Relaxed structures: Sn3Ge3Si6N16

Biaxial strain was applied to Sn3Ge3Si6N16 in the (010) plane. Positive strain is tensile. Indices refer to the conventional cell of the ordered crystal (P1). The atoms and the rest of the lattice relaxed, so that the only stress is the imposed one.

Sn3Ge3Si6N16 (P1), relaxed in r2SCAN (VASP):
28
Lattice="0.1583 -4.0185 -7.0691 0.1917 -4.1193 7.0683 -5.9758 -0.0034 -0.0015" pbc="T T T"
N -5.814 -4.008 -7.003
Ge -2.821 -4.451 -5.289
N -4.476 -5.219 -4.728
N -2.971 -2.814 -4.457
Sn -4.759 -2.739 -3.502
Si -4.607 -5.687 -3.006
N -3.108 -6.279 -2.499
N -4.967 -4.219 -2.154
N -4.45 -1.315 -2.081
Si -2.965 -1.455 -1.194
Sn -2.891 -6.413 -0.512
Si -4.617 -3.795 -0.488
N -2.977 -3.016 -0.352
N -1.221 -5.373 -0.175
N -2.971 -0.205 -0.021
N -4.395 -5.334 0.266
N -0.01 -2.893 0.298
Si -1.568 -3.804 0.481
Ge 0.119 -6.343 0.6
Si 0.012 -1.347 1.178
N -1.936 -4.247 2.135
N -1.43 -1.309 2.119
N -0.123 -6.369 2.407
Si -1.597 -5.73 2.968
Sn -1.716 -2.78 3.478
N 0.073 -2.909 4.39
N -1.444 -5.319 4.714
Ge 0.192 -4.48 5.327

Sn3Ge3Si6N16 (P1), relaxed in PBEsol (GPAW):
28
Lattice="0.1618 -4.0322 -7.0888 0.1911 -4.1321 7.0872 -5.9928 -0.002 0.0002" pbc="T T T"
N -5.82 -4.02 -7.019
Ge -2.827 -4.469 -5.303
N -4.484 -5.236 -4.736
N -2.991 -2.817 -4.478
Sn -4.771 -2.756 -3.517
Si -4.618 -5.708 -3.009
N -3.113 -6.316 -2.496
N -4.983 -4.227 -2.164
N -4.464 -1.336 -2.093
Si -2.971 -1.455 -1.199
Sn -2.897 -6.425 -0.507
Si -4.627 -3.793 -0.494
N -2.983 -3.016 -0.346
N -1.225 -5.38 -0.189
N -2.971 -0.19 -0.027
N -4.393 -5.34 0.275
N -0.008 -2.897 0.293
Si -1.572 -3.803 0.488
Ge 0.122 -6.362 0.594
Si 0.014 -1.353 1.183
N -1.945 -4.255 2.146
N -1.436 -1.33 2.134
N -0.123 -6.408 2.415
Si -1.602 -5.749 2.974
Sn -1.725 -2.797 3.497
N 0.061 -2.917 4.409
N -1.447 -5.334 4.723
Ge 0.19 -4.503 5.34

Sn3Ge3Si6N16 (P1), -0.75% biaxial strain in the (010) plane, relaxed in r2SCAN (VASP):
28
Lattice="0.1562 -3.9878 -7.1124 0.1911 -4.0888 7.1122 -5.9308 -0.0034 -0.0023" pbc="T T T"
N -5.765 -3.98 -7.045
Ge -2.804 -4.417 -5.33
N -4.443 -5.189 -4.754
N -2.953 -2.797 -4.48
Sn -4.726 -2.712 -3.516
Si -4.575 -5.64 -3.027
N -3.076 -6.217 -2.515
N -4.947 -4.184 -2.166
N -4.413 -1.299 -2.091
Si -2.938 -1.449 -1.202
Sn -2.865 -6.369 -0.535
Si -4.59 -3.767 -0.5
N -2.956 -2.998 -0.356
N -1.207 -5.334 -0.166
N -2.942 -0.21 -0.021
N -4.352 -5.294 0.264
N -0.012 -2.871 0.298
Si -1.564 -3.775 0.492
Ge 0.125 -6.297 0.616
Si 0.017 -1.34 1.185
N -1.935 -4.213 2.147
N -1.416 -1.295 2.129
N -0.114 -6.313 2.42
Si -1.587 -5.686 2.987
Sn -1.702 -2.755 3.492
N 0.071 -2.891 4.42
N -1.432 -5.287 4.739
Ge 0.186 -4.447 5.371

Sn3Ge3Si6N16 (P1), -0.75% biaxial strain in the (010) plane, relaxed in PBEsol (GPAW):
28
Lattice="0.1601 -4.0011 -7.134 0.19 -4.1021 7.1335 -5.9479 -0.002 -0.0001" pbc="T T T"
N -5.769 -3.992 -7.063
Ge -2.811 -4.433 -5.345
N -4.45 -5.207 -4.763
N -2.974 -2.799 -4.501
Sn -4.739 -2.729 -3.53
Si -4.586 -5.661 -3.031
N -3.081 -6.254 -2.513
N -4.963 -4.193 -2.176
N -4.426 -1.319 -2.104
Si -2.943 -1.449 -1.207
Sn -2.871 -6.38 -0.53
Si -4.601 -3.766 -0.506
N -2.963 -2.998 -0.35
N -1.21 -5.341 -0.181
N -2.941 -0.194 -0.027
N -4.35 -5.3 0.273
N -0.012 -2.876 0.293
Si -1.568 -3.776 0.5
Ge 0.127 -6.316 0.612
Si 0.019 -1.346 1.191
N -1.421 -1.315 2.145
N -1.943 -4.221 2.16
N -0.116 -6.354 2.43
Si -1.592 -5.705 2.996
Sn -1.712 -2.771 3.512
N 0.058 -2.899 4.439
N -1.434 -5.303 4.751
Ge 0.184 -4.47 5.386

Sn3Ge3Si6N16 (P1), -1.5% biaxial strain in the (010) plane, relaxed in r2SCAN (VASP):
28
Lattice="0.1542 -3.957 -7.1554 0.1904 -4.0586 7.156 -5.886 -0.0034 -0.0029" pbc="T T T"
N -5.715 -3.953 -7.087
Ge -2.788 -4.381 -5.371
N -4.409 -5.16 -4.78
N -2.936 -2.778 -4.503
Sn -4.694 -2.684 -3.529
Si -4.543 -5.594 -3.047
N -3.043 -6.153 -2.531
N -4.928 -4.149 -2.178
N -4.376 -1.282 -2.101
Si -2.91 -1.443 -1.21
Sn -2.839 -6.325 -0.557
Si -4.564 -3.741 -0.511
N -2.935 -2.98 -0.362
N -1.193 -5.296 -0.157
N -2.913 -0.215 -0.021
N -4.311 -5.254 0.261
N -0.015 -2.849 0.298
Si -1.56 -3.748 0.504
Ge 0.13 -6.252 0.633
Si 0.022 -1.334 1.192
N -1.402 -1.28 2.139
N -1.934 -4.178 2.16
N -0.107 -6.259 2.434
Si -1.577 -5.641 3.007
Sn -1.688 -2.729 3.506
N 0.069 -2.873 4.449
N -1.419 -5.256 4.765
Ge 0.18 -4.414 5.415

Sn3Ge3Si6N16 (P1), -1.5% biaxial strain in the (010) plane, relaxed in PBEsol (GPAW):
28
Lattice="0.158 -3.9702 -7.1796 0.1895 -4.0718 7.1799 -5.903 -0.002 -0.0009" pbc="T T T"
N -5.717 -3.965 -7.108
Ge -2.794 -4.398 -5.389
N -4.415 -5.18 -4.791
N -2.957 -2.781 -4.526
Sn -4.707 -2.701 -3.544
Si -4.554 -5.615 -3.054
N -3.048 -6.189 -2.529
N -4.944 -4.158 -2.19
N -4.388 -1.301 -2.116
Si -2.915 -1.444 -1.216
Sn -2.846 -6.336 -0.553
Si -4.576 -3.74 -0.519
N -2.943 -2.981 -0.355
N -1.196 -5.302 -0.172
N -2.909 -0.199 -0.027
N -4.308 -5.259 0.272
N -0.015 -2.854 0.292
Si -1.566 -3.748 0.512
Ge 0.132 -6.27 0.63
Si 0.024 -1.339 1.199
N -1.942 -4.186 2.173
N -1.406 -1.299 2.157
N -0.108 -6.299 2.445
Si -1.583 -5.66 3.017
Sn -1.698 -2.745 3.527
N 0.055 -2.881 4.47
N -1.421 -5.274 4.778
Ge 0.178 -4.436 5.433

Sn3Ge3Si6N16 (P1), -2.25% biaxial strain in the (010) plane, relaxed in r2SCAN (VASP) (doubtful: two programs disagree under PBEsol):
28
Lattice="0.1519 -3.9259 -7.199 0.1901 -4.0287 7.2007 -5.8412 -0.0034 -0.0038" pbc="T T T"
N -5.664 -3.926 -7.129
Ge -2.772 -4.345 -5.413
N -4.374 -5.133 -4.808
N -2.919 -2.759 -4.527
Sn -4.663 -2.656 -3.542
Si -4.51 -5.547 -3.069
N -3.009 -6.084 -2.547
N -4.91 -4.115 -2.192
N -4.338 -1.264 -2.111
Si -2.882 -1.439 -1.218
Sn -2.814 -6.281 -0.58
Si -4.539 -3.715 -0.524
N -2.916 -2.964 -0.368
N -1.181 -5.26 -0.146
N -2.881 -0.22 -0.022
N -4.269 -5.216 0.259
N -0.019 -2.829 0.299
Si -1.558 -3.722 0.515
Ge 0.135 -6.208 0.651
Si 0.027 -1.328 1.199
N -1.934 -4.142 2.173
N -1.386 -1.262 2.15
N -0.099 -6.202 2.449
Si -1.567 -5.596 3.027
Sn -1.673 -2.701 3.52
N 0.068 -2.856 4.477
N -1.405 -5.227 4.791
Ge 0.175 -4.381 5.46

Sn3Ge3Si6N16 (P1), -2.25% biaxial strain in the (010) plane, relaxed in PBEsol (GPAW) (doubtful: two programs disagree under PBEsol):
28
Lattice="0.156 -3.9389 -7.2254 0.1888 -4.0418 7.2269 -5.858 -0.002 -0.0016" pbc="T T T"
N -5.664 -3.937 -7.152
Ge -2.777 -4.362 -5.434
N -4.38 -5.154 -4.82
N -2.941 -2.762 -4.55
Sn -4.675 -2.671 -3.557
Si -4.522 -5.567 -3.077
N -3.014 -6.12 -2.546
N -4.928 -4.124 -2.204
N -4.349 -1.282 -2.128
Si -2.886 -1.439 -1.224
Sn -2.82 -6.293 -0.577
Si -4.552 -3.716 -0.532
N -2.925 -2.964 -0.361
N -1.182 -5.265 -0.162
N -2.876 -0.205 -0.028
N -4.265 -5.22 0.27
N -0.021 -2.833 0.292
Si -1.565 -3.722 0.525
Ge 0.138 -6.224 0.649
Si 0.03 -1.334 1.206
N -1.943 -4.151 2.188
N -1.39 -1.282 2.169
N -0.1 -6.242 2.461
Si -1.573 -5.615 3.039
Sn -1.684 -2.718 3.541
N 0.054 -2.863 4.499
N -1.408 -5.245 4.806
Ge 0.173 -4.402 5.481

Sn3Ge3Si6N16 (P1), -2.25% biaxial strain in the (010) plane, other dimensions held, relaxed in r2SCAN (VASP):
28
Lattice="0.1546 -3.9281 -7.0694 0.1874 -4.0264 7.0685 -5.8412 -0.0034 -0.0015" pbc="T T T"
N -5.645 -3.92 -7
Ge -2.756 -4.359 -5.299
N -4.359 -5.141 -4.722
N -2.93 -2.754 -4.47
Sn -4.672 -2.672 -3.494
Si -4.518 -5.556 -3.005
N -3.03 -6.106 -2.481
N -4.916 -4.121 -2.145
N -4.326 -1.261 -2.1
Si -2.878 -1.433 -1.205
Sn -2.825 -6.275 -0.52
Si -4.532 -3.705 -0.498
N -2.915 -2.955 -0.363
N -1.173 -5.244 -0.193
N -2.862 -0.217 -0.021
N -4.271 -5.194 0.301
N -0.02 -2.814 0.286
Si -1.549 -3.714 0.484
Ge 0.126 -6.2 0.611
Si 0.029 -1.32 1.185
N -1.939 -4.144 2.123
N -1.372 -1.254 2.146
N -0.127 -6.227 2.394
Si -1.579 -5.599 2.963
Sn -1.69 -2.716 3.476
N 0.06 -2.857 4.4
N -1.395 -5.231 4.702
Ge 0.186 -4.39 5.345

Sn3Ge3Si6N16 (P1), -2.25% biaxial strain in the (010) plane, other dimensions held, relaxed in PBEsol (GPAW):
28
Lattice="0.1581 -3.9416 -7.0888 0.1868 -4.0392 7.0873 -5.858 -0.002 0.0002" pbc="T T T"
N -5.637 -3.932 -7.016
Ge -2.758 -4.379 -5.313
N -4.36 -5.168 -4.73
N -2.957 -2.753 -4.5
Sn -4.687 -2.689 -3.51
Si -4.53 -5.579 -3.008
N -3.038 -6.147 -2.474
N -4.937 -4.13 -2.157
N -4.335 -1.278 -2.12
Si -2.882 -1.433 -1.212
Sn -2.834 -6.287 -0.51
Si -4.546 -3.704 -0.506
N -2.925 -2.954 -0.356
N -1.177 -5.249 -0.214
N -2.848 -0.202 -0.027
N -4.269 -5.195 0.316
N -0.023 -2.815 0.277
Si -1.555 -3.715 0.489
Ge 0.128 -6.216 0.604
Si 0.033 -1.324 1.193
N -1.949 -4.15 2.134
N -1.368 -1.265 2.175
N -0.132 -6.27 2.402
Si -1.587 -5.618 2.968
Sn -1.702 -2.732 3.497
N 0.044 -2.864 4.42
N -1.396 -5.253 4.71
Ge 0.185 -4.414 5.359
